Relaxed structures: Hf2NbWC4

In Hf2NbWC4, one Nb atom in 4 was replaced by Mn or Mo. All runs used one cell of 32 atoms, in which the atoms and the lattice relaxed.

Hf2NbWC4 (P-1), relaxed in r2SCAN:
{"group": "P-1", "cell": {"a": 3.186, "b": 5.517, "c": 5.555, "alpha": 80.49, "beta": 73.35, "gamma": 89.99}, "sites": [["C", "2i", 0.1209, 0.8694, 0.7583], ["C", "2i", 0.3807, 0.6223, 0.2387], ["Hf", "2i", 0.2486, 0.2496, 0.5028], ["Nb", "1d", 0.5, 0, 0], ["W", "1c", 0, 0.5, 0]]}

Hf2NbWC4 (P-1), relaxed in PBEsol:
{"group": "P-1", "cell": {"a": 3.166, "b": 5.481, "c": 5.522, "alpha": 80.49, "beta": 73.36, "gamma": 89.99}, "sites": [["C", "2i", 0.1207, 0.8693, 0.7587], ["C", "2i", 0.3808, 0.6225, 0.2383], ["Hf", "2i", 0.2485, 0.2495, 0.5031], ["Nb", "1d", 0.5, 0, 0], ["W", "1c", 0, 0.5, 0]]}

Hf2NbWC4 (P-1), relaxed in HSE06:
{"group": "P-1", "cell": {"a": 3.175, "b": 5.497, "c": 5.541, "alpha": 80.52, "beta": 73.37, "gamma": 89.98}, "sites": [["C", "2i", 0.1202, 0.8696, 0.7598], ["C", "2i", 0.3812, 0.6228, 0.2376], ["Hf", "2i", 0.2485, 0.2496, 0.503], ["Nb", "1d", 0.5, 0, 0], ["W", "1c", 0, 0.5, 0]]}

Hf2NbWC4 (P-1), relaxed in HISS:
{"group": "P-1", "cell": {"a": 3.166, "b": 5.48, "c": 5.525, "alpha": 80.53, "beta": 73.36, "gamma": 89.98}, "sites": [["C", "2i", 0.12, 0.8697, 0.76], ["C", "2i", 0.3814, 0.6227, 0.2374], ["Hf", "2i", 0.2485, 0.2497, 0.503], ["Nb", "1d", 0.5, 0, 0], ["W", "1c", 0, 0.5, 0]]}

Mn substituting for Nb in Hf2NbWC4 (P-1), 1 in 4, spin-polarized, relaxed in r2SCAN:
{"group": "P-1", "cell": {"a": 7.117, "b": 7.119, "c": 8.425, "alpha": 65.1, "beta": 75.35, "gamma": 72.55}, "sites": [["C", "2i", 0.029, 0.7118, 0.8492], ["C", "2i", 0.1012, 0.1653, 0.5301], ["C", "2i", 0.145, 0.5878, 0.2241], ["C", "2i", 0.2221, 0.0394, 0.9014], ["C", "2i", 0.2721, 0.4575, 0.5986], ["C", "2i", 0.3477, 0.9064, 0.2825], ["C", "2i", 0.4013, 0.3424, 0.9679], ["C", "2i", 0.4698, 0.789, 0.6504], ["Hf", "2i", 0.0612, 0.9363, 0.1886], ["Hf", "2i", 0.1833, 0.8039, 0.5651], ["Hf", "2i", 0.3153, 0.6902, 0.9344], ["Hf", "2i", 0.4322, 0.5605, 0.3135], ["Mn", "1g", 0, 0.5, 0.5], ["Nb", "1d", 0.5, 0, 0], ["Nb", "2i", 0.2513, 0.2476, 0.2499], ["W", "2i", 0.1236, 0.3736, 0.8809], ["W", "2i", 0.3774, 0.1265, 0.6221]]}

Mn substituting for Nb in Hf2NbWC4 (P-1), 1 in 4, spin-polarized, relaxed in PBEsol:
{"group": "P-1", "cell": {"a": 7.069, "b": 7.071, "c": 8.357, "alpha": 65.12, "beta": 75.32, "gamma": 72.47}, "sites": [["C", "2i", 0.0283, 0.7113, 0.8493], ["C", "2i", 0.1005, 0.1673, 0.5299], ["C", "2i", 0.1445, 0.5871, 0.2267], ["C", "2i", 0.2221, 0.0394, 0.9013], ["C", "2i", 0.2699, 0.459, 0.5983], ["C", "2i", 0.3484, 0.9069, 0.2821], ["C", "2i", 0.4009, 0.3419, 0.968], ["C", "2i", 0.4699, 0.7894, 0.6509], ["Hf", "2i", 0.062, 0.9366, 0.1886], ["Hf", "2i", 0.1836, 0.8066, 0.5644], ["Hf", "2i", 0.314, 0.6893, 0.936], ["Hf", "2i", 0.4328, 0.5596, 0.3146], ["Mn", "1g", 0, 0.5, 0.5], ["Nb", "1d", 0.5, 0, 0], ["Nb", "2i", 0.2504, 0.2487, 0.2506], ["W", "2i", 0.1243, 0.3746, 0.8775], ["W", "2i", 0.3772, 0.1252, 0.6239]]}

Mn substituting for Nb in Hf2NbWC4 (P-1), 1 in 4, spin-polarized, relaxed in HSE06:
{"group": "P-1", "cell": {"a": 7.1, "b": 7.102, "c": 8.407, "alpha": 75.39, "beta": 65.15, "gamma": 72.54}, "sites": [["C", "2i", 0.0445, 0.2261, 0.9004], ["C", "2i", 0.0876, 0.6457, 0.7213], ["C", "2i", 0.1586, 0.0991, 0.5315], ["C", "2i", 0.2115, 0.5284, 0.3492], ["C", "2i", 0.2893, 0.971, 0.1498], ["C", "2i", 0.3361, 0.3973, 0.9701], ["C", "2i", 0.4076, 0.8481, 0.7817], ["C", "2i", 0.4603, 0.2772, 0.5987], ["Hf", "2i", 0.0611, 0.9317, 0.8128], ["Hf", "2i", 0.1909, 0.816, 0.4333], ["Hf", "2i", 0.3031, 0.6833, 0.0653], ["Hf", "2i", 0.4363, 0.5612, 0.6883], ["Mn", "1c", 0, 0.5, 0], ["Nb", "1f", 0.5, 0, 0.5], ["Nb", "2i", 0.2519, 0.2488, 0.2507], ["W", "2i", 0.1275, 0.3762, 0.6177], ["W", "2i", 0.3722, 0.1233, 0.8789]]}

Mn substituting for Nb in Hf2NbWC4 (P-1), 1 in 4, spin-polarized, relaxed in HISS (doubtful):
{"group": "P-1", "cell": {"a": 7.082, "b": 7.101, "c": 8.397, "alpha": 75.29, "beta": 65.12, "gamma": 72.46}, "sites": [["C", "2i", 0.0459, 0.2189, 0.8978], ["C", "2i", 0.0889, 0.6472, 0.7165], ["C", "2i", 0.1594, 0.099, 0.5309], ["C", "2i", 0.211, 0.5283, 0.3494], ["C", "2i", 0.2897, 0.9724, 0.1489], ["C", "2i", 0.3382, 0.3969, 0.97], ["C", "2i", 0.4085, 0.8487, 0.781], ["C", "2i", 0.4599, 0.2771, 0.5985], ["Hf", "2i", 0.0612, 0.9298, 0.813], ["Hf", "2i", 0.192, 0.8167, 0.4319], ["Hf", "2i", 0.3022, 0.6846, 0.0654], ["Hf", "2i", 0.4361, 0.561, 0.6884], ["Mn", "1c", 0, 0.5, 0], ["Nb", "1f", 0.5, 0, 0.5], ["Nb", "2i", 0.2483, 0.2519, 0.2497], ["W", "2i", 0.1289, 0.375, 0.6182], ["W", "2i", 0.3679, 0.1245, 0.8784]]}

Mo substituting for Nb in Hf2NbWC4 (P-1), 1 in 4, relaxed in r2SCAN:
{"group": "P-1", "cell": {"a": 7.136, "b": 7.146, "c": 8.416, "alpha": 65.1, "beta": 75.4, "gamma": 72.23}, "sites": [["C", "2i", 0.0274, 0.71, 0.8489], ["C", "2i", 0.1001, 0.1575, 0.5311], ["C", "2i", 0.1507, 0.592, 0.2183], ["C", "2i", 0.2208, 0.0397, 0.9008], ["C", "2i", 0.2786, 0.4612, 0.5993], ["C", "2i", 0.3502, 0.9093, 0.2803], ["C", "2i", 0.3998, 0.3406, 0.969], ["C", "2i", 0.4727, 0.7893, 0.6508], ["Hf", "2i", 0.0628, 0.9382, 0.1878], ["Hf", "2i", 0.1863, 0.8099, 0.5627], ["Hf", "2i", 0.3135, 0.6895, 0.9354], ["Hf", "2i", 0.4331, 0.5608, 0.3144], ["Mo", "1g", 0, 0.5, 0.5], ["Nb", "1d", 0.5, 0, 0], ["Nb", "2i", 0.2468, 0.2525, 0.253], ["W", "2i", 0.1256, 0.374, 0.8699], ["W", "2i", 0.3705, 0.1323, 0.6236]]}

Mo substituting for Nb in Hf2NbWC4 (P-1), 1 in 4, relaxed in PBEsol:
{"group": "P-1", "cell": {"a": 7.094, "b": 7.099, "c": 8.36, "alpha": 65.12, "beta": 75.39, "gamma": 72.19}, "sites": [["C", "2i", 0.0272, 0.7099, 0.8493], ["C", "2i", 0.0999, 0.159, 0.5308], ["C", "2i", 0.1503, 0.5912, 0.2197], ["C", "2i", 0.2212, 0.0398, 0.9008], ["C", "2i", 0.2774, 0.4612, 0.599], ["C", "2i", 0.3501, 0.9093, 0.2805], ["C", "2i", 0.3996, 0.3406, 0.9692], ["C", "2i", 0.4724, 0.7897, 0.6508], ["Hf", "2i", 0.0632, 0.9384, 0.1875], ["Hf", "2i", 0.1858, 0.8104, 0.5631], ["Hf", "2i", 0.3135, 0.6893, 0.9363], ["Hf", "2i", 0.4344, 0.5608, 0.3142], ["Mo", "1g", 0, 0.5, 0.5], ["Nb", "1d", 0.5, 0, 0], ["Nb", "2i", 0.2481, 0.2516, 0.2522], ["W", "2i", 0.125, 0.3744, 0.8719], ["W", "2i", 0.3721, 0.1298, 0.624]]}

Mo substituting for Nb in Hf2NbWC4 (P-1), 1 in 4, relaxed in HSE06:
{"group": "P-1", "cell": {"a": 7.111, "b": 7.128, "c": 8.385, "alpha": 65.1, "beta": 75.46, "gamma": 72.17}, "sites": [["C", "2i", 0.0263, 0.7093, 0.8491], ["C", "2i", 0.1006, 0.1576, 0.5307], ["C", "2i", 0.1507, 0.5916, 0.218], ["C", "2i", 0.2212, 0.0399, 0.9009], ["C", "2i", 0.2787, 0.4615, 0.5994], ["C", "2i", 0.3512, 0.9107, 0.2794], ["C", "2i", 0.399, 0.3394, 0.9695], ["C", "2i", 0.4739, 0.7899, 0.6506], ["Hf", "2i", 0.0627, 0.9383, 0.1879], ["Hf", "2i", 0.1864, 0.8096, 0.5625], ["Hf", "2i", 0.3137, 0.6899, 0.935], ["Hf", "2i", 0.4323, 0.5604, 0.315], ["Mo", "1g", 0, 0.5, 0.5], ["Nb", "1d", 0.5, 0, 0], ["Nb", "2i", 0.2457, 0.2535, 0.2538], ["W", "2i", 0.1266, 0.3735, 0.8681], ["W", "2i", 0.3686, 0.1343, 0.624]]}

Mo substituting for Nb in Hf2NbWC4 (P-1), 1 in 4, relaxed in HISS:
{"group": "P-1", "cell": {"a": 7.087, "b": 7.111, "c": 8.362, "alpha": 65.1, "beta": 75.5, "gamma": 72.2}, "sites": [["C", "2i", 0.0259, 0.709, 0.8489], ["C", "2i", 0.101, 0.1567, 0.5309], ["C", "2i", 0.1508, 0.592, 0.217], ["C", "2i", 0.2208, 0.0394, 0.9011], ["C", "2i", 0.2797, 0.4622, 0.5994], ["C", "2i", 0.3518, 0.9108, 0.2792], ["C", "2i", 0.3988, 0.3394, 0.9693], ["C", "2i", 0.4745, 0.79, 0.6505], ["Hf", "2i", 0.0628, 0.9383, 0.1879], ["Hf", "2i", 0.1868, 0.8094, 0.5623], ["Hf", "2i", 0.3136, 0.6901, 0.9346], ["Hf", "2i", 0.4312, 0.5597, 0.3156], ["Mo", "1g", 0, 0.5, 0.5], ["Nb", "1d", 0.5, 0, 0], ["Nb", "2i", 0.2447, 0.2544, 0.2542], ["W", "2i", 0.1285, 0.3722, 0.8659], ["W", "2i", 0.3667, 0.1361, 0.6255]]}
